Relaxed structures: SrSnSe2

The Sn and Sr atoms of SrSnSe2 were arranged in different patterns on the sites that they share. All patterns used one cell of 16 atoms with 8 of these sites, and the atoms and the lattice relaxed.

SrSnSe2 (P4/mmm), relaxed in PBE (VASP):
{"group": "P4/mmm", "cell": {"a": 4.378, "c": 6.195}, "sites": [["Se", "1a", 0, 0, 0], ["Se", "1d", 0.5, 0.5, 0.5], ["Sn", "1b", 0, 0, 0.5], ["Sr", "1c", 0.5, 0.5, 0]]}
